Relaxed structures: IrCo2Ni

In IrCo2Ni, every Ir atom was replaced by Al or Pd. Each began in the structure of IrCo2Ni, and the atoms and the lattice relaxed within its symmetry.

IrCo2Ni (P21/m), spin-polarized, relaxed in PBEsol (VASP):
{"group": "P2_1/m", "cell": {"a": 5.058, "b": 2.576, "c": 7.034, "beta": 90.47}, "sites": [["Co", "2e", 0.118, 0.25, 0.3844], ["Co", "2e", 0.3705, 0.75, 0.6151], ["Ir", "2e", 0.3719, 0.75, 0.1342], ["Ni", "2e", 0.1223, 0.25, 0.8674]]}

AlCo2Ni (P21/m), held on the lattice of IrCo2Ni, spin-polarized, relaxed in PBEsol (VASP):
{"group": "P2_1/m", "cell": {"a": 5.058, "b": 2.576, "c": 7.034, "beta": 90.47}, "sites": [["Al", "2e", 0.355, 0.75, 0.1443], ["Co", "2e", 0.1124, 0.25, 0.386], ["Co", "2e", 0.3697, 0.75, 0.6099], ["Ni", "2e", 0.1457, 0.25, 0.8742]]}
